BaHfAs2O8 (C2/m)

BaHfAs2O8 was built from BaTiAs2O8 (C2/m) by replacing Ti by Hf.

How was it computed?
Our DFT code relaxed the cell in HSE06, with our DFT code's soft PAW datasets, plane waves to 420 eV, Gaussian smearing of 0.02 eV. That geometry also served for the hybrid HSE12+SOC (our DFT code). A copy was also relaxed with r2SCAN (our DFT code).

Computing times, on virtual CPUs of a shared AMD EPYC server
Method | k-points | One run
HSE06 (our DFT code) | 6×6×3 | 95 s on 4 CPUs
HSE06 (VASP) | 3×3×2 | not given
r2SCAN (our DFT code) | 6×6×3 | 84 s on 1 CPU
mBJ (VASP) | 6×6×3 | not given
TASK (VASP) | 6×6×3 | not given
HSE12+SOC (our DFT code) | 3×3×2 | 3.7 min on 2 CPUs
HSE06+BSE (VASP) | 5×5×3 | not given
One run is the wall time to compute the 12-atom cell from scratch, at fixed geometry with those k-points, plus any analysis of its bands, orbitals and charges, which differs between methods. Semilocal runs correct the energies, forces and stresses of HSE06 (VASP) for a coarse k-mesh, and a single run's time leaves them out. The time of a method with +BSE in its name includes its semilocal bands and screening, but not the run whose gap it borrows.

HSE12 is a refit of the screened hybrid HSE06, with more exact exchange.

Where are the atoms?
The crystal is monoclinic (C2/m). Its primitive cell in POSCAR format:
BaHfAs2O8
1.0
4.3676 -2.7823 0.0244
4.3676 2.7823 0.0244
-0.4093 0 7.9887
O Hf As Ba
8 1 2 1
Direct
0.2269 0.2269 0.5633
0.7731 0.7731 0.4367
0.3032 0.3032 0.9097
0.6968 0.6968 0.0903
0.7749 0.2798 0.31
0.2251 0.7202 0.69
0.7202 0.2251 0.69
0.2798 0.7749 0.31
0 0 0.5
0.3631 0.3631 0.7168
0.6369 0.6369 0.2832
0 0 0

Ba has 6 O at 2.78 to 2.85 Å; Hf has 6 O at 2.02 to 2.09 Å; As has 4 O at 1.65 to 1.70 Å.

What does the calculation predict?
Band gap (eV): HSE06 gives 6.13, r2SCAN gives 4.89, HSE12+SOC gives 6.68
Formation energy (eV/atom): HSE06 gives −2.317, r2SCAN gives −2.417
Volume per atom (Å³): HSE06 gives 16.18, r2SCAN gives 15.89

In HSE06 the gap is indirect; the conduction edge is mainly O s, O p and As s. Excitons were added by the Bethe-Salpeter equation (HSE06+BSE, in VASP), on PBEsol bands moved rigidly to the gap of HSE06. In tests, such excitons' binding energies lay up to 35% above those of published calculations. The ions are held still. In a polar crystal their screening weakens the real binding, at times severalfold if it is well under 1 eV. The equation's k-mesh and limited bands can put its refractive index 5% off, or 10% near the absorption edge. HSE06's gap is often 1 to 3 eV too narrow in a wide-gap crystal, and about 1 eV in a thin film, which puts the excitons too low by as much, and an index up to 15% too high. In HSE06+BSE, the lowest direct exciton's binding energy is 1.22 eV, the lowest bright exciton's energy is 5.00 eV and the mean refractive index at 589 nm is 1.84. The binding energy counts from the smallest direct gap, and that exciton is bright.

What is known of its stability?
At 0 K, PBEsol in our DFT code finds it unstable, with imaginary vibration at the zone centre (down to 47i cm⁻¹).